Relaxed structures: TiMoSSe3

Biaxial strain was applied to TiMoSSe3 in the (0001) plane. Positive strain is tensile. The atoms and the rest of the lattice relaxed, so that the only stress is the imposed one.

TiMoSSe3 (P3m1), relaxed in r2SCAN+D3(BJ) (our DFT code):
{"group": "P3m1", "cell": {"a": 3.351, "c": 12.648}, "sites": [["Mo", "1b", "1/3", "2/3", 0.2466], ["S", "1b", "1/3", "2/3", 0.8731], ["Se", "1b", "1/3", "2/3", 0.6272], ["Se", "1c", "2/3", "1/3", 0.1172], ["Se", "1c", "2/3", "1/3", 0.3761], ["Ti", "1c", "2/3", "1/3", 0.7598]]}

TiMoSSe3 (P3m1), relaxed in rVV10 (our DFT code):
{"group": "P3m1", "cell": {"a": 3.402, "c": 12.725}, "sites": [["Mo", "1b", "1/3", "2/3", 0.2465], ["S", "1b", "1/3", "2/3", 0.8737], ["Se", "1b", "1/3", "2/3", 0.626], ["Se", "1c", "2/3", "1/3", 0.1153], ["Se", "1c", "2/3", "1/3", 0.3776], ["Ti", "1c", "2/3", "1/3", 0.7608]]}

TiMoSSe3 (P3m1), relaxed in vdW-DF3-opt2 (Quantum ESPRESSO):
{"group": "P3m1", "cell": {"a": 3.345, "c": 12.595}, "sites": [["Mo", "1b", "1/3", "2/3", 0.2465], ["S", "1b", "1/3", "2/3", 0.8747], ["Se", "1b", "1/3", "2/3", 0.6254], ["Se", "1c", "2/3", "1/3", 0.1151], ["Se", "1c", "2/3", "1/3", 0.3779], ["Ti", "1c", "2/3", "1/3", 0.7604]]}

TiMoSSe3 (P3m1), relaxed in HSE06+D3(BJ) (our DFT code):
{"group": "P3m1", "cell": {"a": 3.289, "c": 12.213}, "sites": [["Mo", "1b", "1/3", "2/3", 0.2468], ["S", "1b", "1/3", "2/3", 0.8769], ["Se", "1b", "1/3", "2/3", 0.623], ["Se", "1c", "2/3", "1/3", 0.113], ["Se", "1c", "2/3", "1/3", 0.3808], ["Ti", "1c", "2/3", "1/3", 0.7595]]}

TiMoSSe3 (P3m1), relaxed in LDA (CP2K):
{"group": "P3m1", "cell": {"a": 3.301, "c": 12.298}, "sites": [["Mo", "1b", "1/3", "2/3", 0.2468], ["S", "1b", "1/3", "2/3", 0.8758], ["Se", "1b", "1/3", "2/3", 0.6237], ["Se", "1c", "2/3", "1/3", 0.1131], ["Se", "1c", "2/3", "1/3", 0.3804], ["Ti", "1c", "2/3", "1/3", 0.7602]]}

TiMoSSe3 (P3m1), -0.8% biaxial strain in the (0001) plane, relaxed in r2SCAN+D3(BJ) (our DFT code):
{"group": "P3m1", "cell": {"a": 3.324, "c": 12.694}, "sites": [["Mo", "1b", "1/3", "2/3", 0.2465], ["S", "1b", "1/3", "2/3", 0.8734], ["Se", "1b", "1/3", "2/3", 0.6272], ["Se", "1c", "2/3", "1/3", 0.1169], ["Se", "1c", "2/3", "1/3", 0.3762], ["Ti", "1c", "2/3", "1/3", 0.7599]]}

TiMoSSe3 (P3m1), -0.8% biaxial strain in the (0001) plane, relaxed in rVV10 (our DFT code):
{"group": "P3m1", "cell": {"a": 3.375, "c": 12.782}, "sites": [["Mo", "1b", "1/3", "2/3", 0.2464], ["S", "1b", "1/3", "2/3", 0.8739], ["Se", "1b", "1/3", "2/3", 0.6261], ["Se", "1c", "2/3", "1/3", 0.1151], ["Se", "1c", "2/3", "1/3", 0.3777], ["Ti", "1c", "2/3", "1/3", 0.7608]]}

TiMoSSe3 (P3m1), -0.8% biaxial strain in the (0001) plane, relaxed in vdW-DF3-opt2 (Quantum ESPRESSO):
{"group": "P3m1", "cell": {"a": 3.318, "c": 12.648}, "sites": [["Mo", "1b", "1/3", "2/3", 0.2464], ["S", "1b", "1/3", "2/3", 0.8749], ["Se", "1b", "1/3", "2/3", 0.6255], ["Se", "1c", "2/3", "1/3", 0.1148], ["Se", "1c", "2/3", "1/3", 0.3781], ["Ti", "1c", "2/3", "1/3", 0.7604]]}

TiMoSSe3 (P3m1), -0.8% biaxial strain in the (0001) plane, relaxed in HSE06+D3(BJ) (our DFT code):
{"group": "P3m1", "cell": {"a": 3.263, "c": 12.248}, "sites": [["Mo", "1b", "1/3", "2/3", 0.2468], ["S", "1b", "1/3", "2/3", 0.8772], ["Se", "1b", "1/3", "2/3", 0.6229], ["Se", "1c", "2/3", "1/3", 0.1126], ["Se", "1c", "2/3", "1/3", 0.3811], ["Ti", "1c", "2/3", "1/3", 0.7595]]}

TiMoSSe3 (P3m1), -0.8% biaxial strain in the (0001) plane, relaxed in LDA (CP2K):
{"group": "P3m1", "cell": {"a": 3.275, "c": 12.368}, "sites": [["Mo", "1b", "1/3", "2/3", 0.2465], ["S", "1b", "1/3", "2/3", 0.8761], ["Se", "1b", "1/3", "2/3", 0.6241], ["Se", "1c", "2/3", "1/3", 0.1128], ["Se", "1c", "2/3", "1/3", 0.3801], ["Ti", "1c", "2/3", "1/3", 0.7605]]}

TiMoSSe3 (P3m1), +0.8% biaxial strain in the (0001) plane, relaxed in r2SCAN+D3(BJ) (our DFT code):
{"group": "P3m1", "cell": {"a": 3.378, "c": 12.602}, "sites": [["Mo", "1b", "1/3", "2/3", 0.2466], ["S", "1b", "1/3", "2/3", 0.873], ["Se", "1b", "1/3", "2/3", 0.6272], ["Se", "1c", "2/3", "1/3", 0.1174], ["Se", "1c", "2/3", "1/3", 0.3759], ["Ti", "1c", "2/3", "1/3", 0.7599]]}

TiMoSSe3 (P3m1), +0.8% biaxial strain in the (0001) plane, relaxed in rVV10 (our DFT code):
{"group": "P3m1", "cell": {"a": 3.43, "c": 12.667}, "sites": [["Mo", "1b", "1/3", "2/3", 0.2466], ["S", "1b", "1/3", "2/3", 0.8736], ["Se", "1b", "1/3", "2/3", 0.6259], ["Se", "1c", "2/3", "1/3", 0.1155], ["Se", "1c", "2/3", "1/3", 0.3776], ["Ti", "1c", "2/3", "1/3", 0.7609]]}

TiMoSSe3 (P3m1), +0.8% biaxial strain in the (0001) plane, relaxed in vdW-DF3-opt2 (Quantum ESPRESSO):
{"group": "P3m1", "cell": {"a": 3.372, "c": 12.541}, "sites": [["Mo", "1b", "1/3", "2/3", 0.2467], ["S", "1b", "1/3", "2/3", 0.8744], ["Se", "1b", "1/3", "2/3", 0.6253], ["Se", "1c", "2/3", "1/3", 0.1154], ["Se", "1c", "2/3", "1/3", 0.3779], ["Ti", "1c", "2/3", "1/3", 0.7604]]}

TiMoSSe3 (P3m1), +0.8% biaxial strain in the (0001) plane, relaxed in HSE06+D3(BJ) (our DFT code):
{"group": "P3m1", "cell": {"a": 3.315, "c": 12.17}, "sites": [["Mo", "1b", "1/3", "2/3", 0.2469], ["S", "1b", "1/3", "2/3", 0.8767], ["Se", "1b", "1/3", "2/3", 0.6231], ["Se", "1c", "2/3", "1/3", 0.1133], ["Se", "1c", "2/3", "1/3", 0.3805], ["Ti", "1c", "2/3", "1/3", 0.7596]]}

TiMoSSe3 (P3m1), +0.8% biaxial strain in the (0001) plane, relaxed in LDA (CP2K):
{"group": "P3m1", "cell": {"a": 3.328, "c": 12.234}, "sites": [["Mo", "1b", "1/3", "2/3", 0.2469], ["S", "1b", "1/3", "2/3", 0.8757], ["Se", "1b", "1/3", "2/3", 0.6237], ["Se", "1c", "2/3", "1/3", 0.1132], ["Se", "1c", "2/3", "1/3", 0.3803], ["Ti", "1c", "2/3", "1/3", 0.7603]]}

TiMoSSe3 (P3m1), +1.6% biaxial strain in the (0001) plane, relaxed in r2SCAN+D3(BJ) (our DFT code):
{"group": "P3m1", "cell": {"a": 3.405, "c": 12.556}, "sites": [["Mo", "1b", "1/3", "2/3", 0.2467], ["S", "1b", "1/3", "2/3", 0.8728], ["Se", "1b", "1/3", "2/3", 0.6272], ["Se", "1c", "2/3", "1/3", 0.1176], ["Se", "1c", "2/3", "1/3", 0.3757], ["Ti", "1c", "2/3", "1/3", 0.76]]}

TiMoSSe3 (P3m1), +1.6% biaxial strain in the (0001) plane, relaxed in rVV10 (our DFT code):
{"group": "P3m1", "cell": {"a": 3.457, "c": 12.606}, "sites": [["Mo", "1b", "1/3", "2/3", 0.2467], ["S", "1b", "1/3", "2/3", 0.8734], ["Se", "1b", "1/3", "2/3", 0.6257], ["Se", "1c", "2/3", "1/3", 0.1157], ["Se", "1c", "2/3", "1/3", 0.3776], ["Ti", "1c", "2/3", "1/3", 0.7609]]}

TiMoSSe3 (P3m1), +1.6% biaxial strain in the (0001) plane, relaxed in vdW-DF3-opt2 (Quantum ESPRESSO):
{"group": "P3m1", "cell": {"a": 3.399, "c": 12.481}, "sites": [["Mo", "1b", "1/3", "2/3", 0.2469], ["S", "1b", "1/3", "2/3", 0.8741], ["Se", "1b", "1/3", "2/3", 0.6251], ["Se", "1c", "2/3", "1/3", 0.1156], ["Se", "1c", "2/3", "1/3", 0.378], ["Ti", "1c", "2/3", "1/3", 0.7603]]}

TiMoSSe3 (P3m1), +1.6% biaxial strain in the (0001) plane, relaxed in HSE06+D3(BJ) (our DFT code):
{"group": "P3m1", "cell": {"a": 3.341, "c": 12.133}, "sites": [["Mo", "1b", "1/3", "2/3", 0.2469], ["S", "1b", "1/3", "2/3", 0.8764], ["Se", "1b", "1/3", "2/3", 0.6232], ["Se", "1c", "2/3", "1/3", 0.1136], ["Se", "1c", "2/3", "1/3", 0.3802], ["Ti", "1c", "2/3", "1/3", 0.7596]]}

TiMoSSe3 (P3m1), +1.6% biaxial strain in the (0001) plane, relaxed in LDA (CP2K):
{"group": "P3m1", "cell": {"a": 3.354, "c": 12.175}, "sites": [["Mo", "1b", "1/3", "2/3", 0.247], ["S", "1b", "1/3", "2/3", 0.8755], ["Se", "1b", "1/3", "2/3", 0.6236], ["Se", "1c", "2/3", "1/3", 0.1134], ["Se", "1c", "2/3", "1/3", 0.3803], ["Ti", "1c", "2/3", "1/3", 0.7603]]}

TiMoSSe3 (P3m1), +1.6% biaxial strain in the (0001) plane, other dimensions held, relaxed in r2SCAN+D3(BJ) (our DFT code):
{"group": "P3m1", "cell": {"a": 3.405, "c": 12.648}, "sites": [["Mo", "1b", "1/3", "2/3", 0.2467], ["S", "1b", "1/3", "2/3", 0.872], ["Se", "1b", "1/3", "2/3", 0.628], ["Se", "1c", "2/3", "1/3", 0.1186], ["Se", "1c", "2/3", "1/3", 0.3749], ["Ti", "1c", "2/3", "1/3", 0.7599]]}

TiMoSSe3 (P3m1), +1.6% biaxial strain in the (0001) plane, other dimensions held, relaxed in rVV10 (our DFT code):
{"group": "P3m1", "cell": {"a": 3.457, "c": 12.725}, "sites": [["Mo", "1b", "1/3", "2/3", 0.2468], ["S", "1b", "1/3", "2/3", 0.8723], ["Se", "1b", "1/3", "2/3", 0.6266], ["Se", "1c", "2/3", "1/3", 0.1169], ["Se", "1c", "2/3", "1/3", 0.3767], ["Ti", "1c", "2/3", "1/3", 0.7607]]}

TiMoSSe3 (P3m1), +1.6% biaxial strain in the (0001) plane, other dimensions held, relaxed in vdW-DF3-opt2 (Quantum ESPRESSO):
{"group": "P3m1", "cell": {"a": 3.399, "c": 12.596}, "sites": [["Mo", "1b", "1/3", "2/3", 0.2468], ["S", "1b", "1/3", "2/3", 0.8732], ["Se", "1b", "1/3", "2/3", 0.6261], ["Se", "1c", "2/3", "1/3", 0.1167], ["Se", "1c", "2/3", "1/3", 0.3769], ["Ti", "1c", "2/3", "1/3", 0.7603]]}

TiMoSSe3 (P3m1), +1.6% biaxial strain in the (0001) plane, other dimensions held, relaxed in HSE06+D3(BJ) (our DFT code):
{"group": "P3m1", "cell": {"a": 3.341, "c": 12.205}, "sites": [["Mo", "1b", "1/3", "2/3", 0.2469], ["S", "1b", "1/3", "2/3", 0.8759], ["Se", "1b", "1/3", "2/3", 0.6238], ["Se", "1c", "2/3", "1/3", 0.1143], ["Se", "1c", "2/3", "1/3", 0.3795], ["Ti", "1c", "2/3", "1/3", 0.7596]]}

TiMoSSe3 (P3m1), +1.6% biaxial strain in the (0001) plane, other dimensions held, relaxed in LDA (CP2K):
{"group": "P3m1", "cell": {"a": 3.354, "c": 12.3}, "sites": [["Mo", "1b", "1/3", "2/3", 0.2469], ["S", "1b", "1/3", "2/3", 0.8745], ["Se", "1b", "1/3", "2/3", 0.6248], ["Se", "1c", "2/3", "1/3", 0.1145], ["Se", "1c", "2/3", "1/3", 0.3789], ["Ti", "1c", "2/3", "1/3", 0.7604]]}
